Relaxed structures: NaO4I

In NaO4I, every I atom was replaced by F or Re. Each began in the structure of NaO4I, and the atoms and the lattice relaxed within its symmetry.

NaO4I (I41/a), relaxed in PBEsol (Quantum ESPRESSO):
{"group": "I4_1/a", "origin": 2, "cell": {"a": 5.353, "c": 11.764}, "sites": [["I", "4a", 0, 0.25, 0.125], ["Na", "4b", 0, 0.25, 0.625], ["O", "16f", 0.1545, 0.4854, 0.208]]}

NaO4Re (I41/a), held on the lattice of NaO4I, relaxed in PBEsol (Quantum ESPRESSO) (doubtful):
{"group": "I4_1/a", "origin": 2, "cell": {"a": 5.353, "c": 11.764}, "sites": [["Na", "4a", 0, 0.25, 0.125], ["O", "16f", 0.1361, 0.4814, 0.7086], ["Re", "4b", 0, 0.25, 0.625]]}

NaO4Re (I41/a), held on the lattice of NaO4I, relaxed in PBE (VASP):
{"group": "I4_1/a", "origin": 2, "cell": {"a": 5.433, "c": 12.201}, "sites": [["Na", "4b", 0, 0.25, 0.625], ["O", "16f", 0.1319, 0.4826, 0.2063], ["Re", "4a", 0, 0.25, 0.125]]}
